Relaxed structures: ScPd5As

In ScPd5As, one As atom in 4 was replaced by Al, Si or Ga. All runs used one cell of 28 atoms, in which the atoms and the lattice relaxed.

ScPd5As (P4/mmm), relaxed in r2SCAN+rVV10+SOC:
{"group": "P4/mmm", "cell": {"a": 3.989, "c": 6.958}, "sites": [["As", "1d", 0.5, 0.5, 0.5], ["Pd", "1c", 0.5, 0.5, 0], ["Pd", "4i", 0, 0.5, 0.2839], ["Sc", "1a", 0, 0, 0]]}

Al substituting for As in ScPd5As (P4/mmm), 1 in 4, relaxed in r2SCAN:
{"group": "I4/mmm", "cell": {"a": 7.991, "c": 13.991}, "sites": [["Al", "2b", 0, 0, 0.5], ["As", "2a", 0, 0, 0], ["As", "4c", 0, 0.5, 0], ["Pd", "4d", 0, 0.5, 0.25], ["Pd", "4e", 0, 0, 0.2523], ["Pd", "16n", 0, 0.2493, 0.1076], ["Pd", "16n", 0, 0.2509, 0.3926], ["Sc", "8f", 0.25, 0.25, 0.25]]}

Al substituting for As in ScPd5As (P4/mmm), 1 in 4, relaxed in PBEsol:
{"group": "I4/mmm", "cell": {"a": 7.936, "c": 13.878}, "sites": [["Al", "2b", 0, 0, 0.5], ["As", "2a", 0, 0, 0], ["As", "4c", 0, 0.5, 0], ["Pd", "4d", 0, 0.5, 0.25], ["Pd", "4e", 0, 0, 0.252], ["Pd", "16n", 0, 0.2493, 0.1075], ["Pd", "16n", 0, 0.2512, 0.3923], ["Sc", "8f", 0.25, 0.25, 0.25]]}

Al substituting for As in ScPd5As (P4/mmm), 1 in 4, relaxed in r2SCAN+rVV10+SOC:
{"group": "I4/mmm", "cell": {"a": 7.958, "c": 13.936}, "sites": [["Al", "2b", 0, 0, 0.5], ["As", "2a", 0, 0, 0], ["As", "4c", 0, 0.5, 0], ["Pd", "4d", 0, 0.5, 0.25], ["Pd", "4e", 0, 0, 0.2522], ["Pd", "16n", 0, 0.2493, 0.1076], ["Pd", "16n", 0, 0.251, 0.3926], ["Sc", "8f", 0.25, 0.25, 0.25]]}

Al substituting for As in ScPd5As (P4/mmm), 1 in 4, relaxed in HSE06:
{"group": "I4/mmm", "cell": {"a": 7.985, "c": 13.966}, "sites": [["Al", "2b", 0, 0, 0.5], ["As", "2a", 0, 0, 0], ["As", "4c", 0, 0.5, 0], ["Pd", "4d", 0, 0.5, 0.25], ["Pd", "4e", 0, 0, 0.252], ["Pd", "16n", 0, 0.2492, 0.1064], ["Pd", "16n", 0, 0.2514, 0.3931], ["Sc", "8f", 0.25, 0.25, 0.25]]}

Si substituting for As in ScPd5As (P4/mmm), 1 in 4, relaxed in r2SCAN:
{"group": "I4/mmm", "cell": {"a": 7.983, "c": 13.938}, "sites": [["As", "2a", 0, 0, 0], ["As", "4c", 0, 0.5, 0], ["Pd", "4d", 0, 0.5, 0.25], ["Pd", "4e", 0, 0, 0.2511], ["Pd", "16n", 0, 0.2474, 0.3946], ["Pd", "16n", 0, 0.2502, 0.1079], ["Sc", "8f", 0.25, 0.25, 0.25], ["Si", "2b", 0, 0, 0.5]]}

Si substituting for As in ScPd5As (P4/mmm), 1 in 4, relaxed in PBEsol:
{"group": "I4/mmm", "cell": {"a": 7.928, "c": 13.825}, "sites": [["As", "2a", 0, 0, 0], ["As", "4c", 0, 0.5, 0], ["Pd", "4d", 0, 0.5, 0.25], ["Pd", "4e", 0, 0, 0.251], ["Pd", "16n", 0, 0.2477, 0.3944], ["Pd", "16n", 0, 0.2501, 0.1077], ["Sc", "8f", 0.25, 0.25, 0.25], ["Si", "2b", 0, 0, 0.5]]}

Si substituting for As in ScPd5As (P4/mmm), 1 in 4, relaxed in r2SCAN+rVV10+SOC:
{"group": "I4/mmm", "cell": {"a": 7.95, "c": 13.883}, "sites": [["As", "2a", 0, 0, 0], ["As", "4c", 0, 0.5, 0], ["Pd", "4d", 0, 0.5, 0.25], ["Pd", "4e", 0, 0, 0.2511], ["Pd", "16n", 0, 0.2475, 0.3946], ["Pd", "16n", 0, 0.2502, 0.1078], ["Sc", "8f", 0.25, 0.25, 0.25], ["Si", "2b", 0, 0, 0.5]]}

Si substituting for As in ScPd5As (P4/mmm), 1 in 4, relaxed in HSE06:
{"group": "I4/mmm", "cell": {"a": 7.976, "c": 13.907}, "sites": [["As", "2a", 0, 0, 0], ["As", "4c", 0, 0.5, 0], ["Pd", "4d", 0, 0.5, 0.25], ["Pd", "4e", 0, 0, 0.2509], ["Pd", "16n", 0, 0.2477, 0.3952], ["Pd", "16n", 0, 0.2501, 0.1067], ["Sc", "8f", 0.25, 0.25, 0.25], ["Si", "2b", 0, 0, 0.5]]}

Ga substituting for As in ScPd5As (P4/mmm), 1 in 4, relaxed in r2SCAN:
{"group": "I4/mmm", "cell": {"a": 7.988, "c": 14.015}, "sites": [["As", "2a", 0, 0, 0], ["As", "4c", 0, 0.5, 0], ["Ga", "2b", 0, 0, 0.5], ["Pd", "4d", 0, 0.5, 0.25], ["Pd", "4e", 0, 0, 0.2514], ["Pd", "16n", 0, 0.2494, 0.1075], ["Pd", "16n", 0, 0.2513, 0.3917], ["Sc", "8f", 0.25, 0.25, 0.25]]}

Ga substituting for As in ScPd5As (P4/mmm), 1 in 4, relaxed in PBEsol:
{"group": "I4/mmm", "cell": {"a": 7.934, "c": 13.897}, "sites": [["As", "2a", 0, 0, 0], ["As", "4c", 0, 0.5, 0], ["Ga", "2b", 0, 0, 0.5], ["Pd", "4d", 0, 0.5, 0.25], ["Pd", "4e", 0, 0, 0.2513], ["Pd", "16n", 0, 0.2494, 0.1074], ["Pd", "16n", 0, 0.2515, 0.3916], ["Sc", "8f", 0.25, 0.25, 0.25]]}

Ga substituting for As in ScPd5As (P4/mmm), 1 in 4, relaxed in r2SCAN+rVV10+SOC:
{"group": "I4/mmm", "cell": {"a": 7.955, "c": 13.958}, "sites": [["As", "2a", 0, 0, 0], ["As", "4c", 0, 0.5, 0], ["Ga", "2b", 0, 0, 0.5], ["Pd", "4d", 0, 0.5, 0.25], ["Pd", "4e", 0, 0, 0.2514], ["Pd", "16n", 0, 0.2494, 0.1075], ["Pd", "16n", 0, 0.2513, 0.3917], ["Sc", "8f", 0.25, 0.25, 0.25]]}

Ga substituting for As in ScPd5As (P4/mmm), 1 in 4, relaxed in HSE06:
{"group": "I4/mmm", "cell": {"a": 7.986, "c": 13.985}, "sites": [["As", "2a", 0, 0, 0], ["As", "4c", 0, 0.5, 0], ["Ga", "2b", 0, 0, 0.5], ["Pd", "4d", 0, 0.5, 0.25], ["Pd", "4e", 0, 0, 0.2513], ["Pd", "16n", 0, 0.2492, 0.1063], ["Pd", "16n", 0, 0.2521, 0.3922], ["Sc", "8f", 0.25, 0.25, 0.25]]}
